Relaxed structures: LiGaO2

One point defect at a time was put into LiGaO2: Li vacancy; O vacancy. The perfect cell has 32 atoms. Its lattice was held, and the atoms relaxed.

A neutral Li vacancy in LiGaO2 (I-42d), 32-atom cell, spin-polarized, relaxed in r2SCAN:
{"group": "I-4", "cell": {"a": 6.293, "c": 17.311}, "sites": [["Ga", "4e", 0, 0, 0.2514], ["Ga", "4f", 0, 0.5, 0.5028], ["Ga", "8g", 0.2478, 0.7494, 0.1258], ["Li", "2a", 0, 0, 0], ["Li", "2c", 0, 0.5, 0.25], ["Li", "2d", 0, 0.5, 0.75], ["Li", "8g", 0.2473, 0.7501, 0.8743], ["O", "8g", 0.0062, 0.2801, 0.4326], ["O", "8g", 0.011, 0.7629, 0.189], ["O", "8g", 0.0119, 0.7602, 0.6869], ["O", "8g", 0.0131, 0.2596, 0.9369]]}

A neutral Li vacancy in LiGaO2 (I-42d), 32-atom cell, spin-polarized, relaxed in PBEsol:
{"group": "I-4", "cell": {"a": 6.311, "c": 17.295}, "sites": [["Ga", "4e", 0, 0, 0.2514], ["Ga", "4f", 0, 0.5, 0.5026], ["Ga", "8g", 0.2479, 0.7492, 0.1257], ["Li", "2a", 0, 0, 0], ["Li", "2c", 0, 0.5, 0.25], ["Li", "2d", 0, 0.5, 0.75], ["Li", "8g", 0.2471, 0.7498, 0.8744], ["O", "8g", 0.0054, 0.2795, 0.4324], ["O", "8g", 0.0104, 0.7623, 0.1889], ["O", "8g", 0.0116, 0.7596, 0.687], ["O", "8g", 0.0126, 0.2592, 0.937]]}

A neutral O vacancy in LiGaO2 (I-42d), 32-atom cell, relaxed in r2SCAN:
{"group": "C2", "cell": {"a": 8.9, "b": 8.9, "c": 9.733, "beta": 117.21}, "sites": [["Ga", "4c", 0.0484, 0.6902, 0.3946], ["Ga", "4c", 0.0624, 0.9329, 0.872], ["Ga", "4c", 0.0643, 0.1875, 0.3759], ["Ga", "4c", 0.0648, 0.4398, 0.8746], ["Li", "4c", 0.1852, 0.6888, 0.1305], ["Li", "4c", 0.1858, 0.1843, 0.1226], ["Li", "4c", 0.1914, 0.4332, 0.6241], ["Li", "4c", 0.213, 0.9557, 0.6413], ["O", "2a", 0, 0.0431, 0], ["O", "2a", 0, 0.5513, 0], ["O", "2b", 0, 0.3, 0.5], ["O", "4c", 0.1058, 0.8074, 0.2628], ["O", "4c", 0.1127, 0.3128, 0.2487], ["O", "4c", 0.1133, 0.0623, 0.7489], ["O", "4c", 0.1168, 0.5601, 0.7483], ["O", "4c", 0.2482, 0.5747, 0.5], ["O", "4c", 0.2496, 0.3222, 0.9979]]}

A neutral O vacancy in LiGaO2 (I-42d), 32-atom cell, relaxed in PBEsol:
{"group": "C2", "cell": {"a": 8.925, "b": 8.925, "c": 9.731, "beta": 117.3}, "sites": [["Ga", "4c", 0.0485, 0.6902, 0.3945], ["Ga", "4c", 0.0624, 0.9329, 0.872], ["Ga", "4c", 0.0644, 0.1875, 0.3759], ["Ga", "4c", 0.0648, 0.4398, 0.8746], ["Li", "4c", 0.1853, 0.6889, 0.1306], ["Li", "4c", 0.1858, 0.1844, 0.1226], ["Li", "4c", 0.1914, 0.4334, 0.6241], ["Li", "4c", 0.2128, 0.9555, 0.641], ["O", "2a", 0, 0.0437, 0], ["O", "2a", 0, 0.5519, 0], ["O", "2b", 0, 0.3006, 0.5], ["O", "4c", 0.1064, 0.8074, 0.2629], ["O", "4c", 0.1133, 0.3128, 0.2487], ["O", "4c", 0.1138, 0.0622, 0.7488], ["O", "4c", 0.1174, 0.5601, 0.7482], ["O", "4c", 0.2481, 0.5743, 0.5001], ["O", "4c", 0.2495, 0.3216, 0.9978]]}
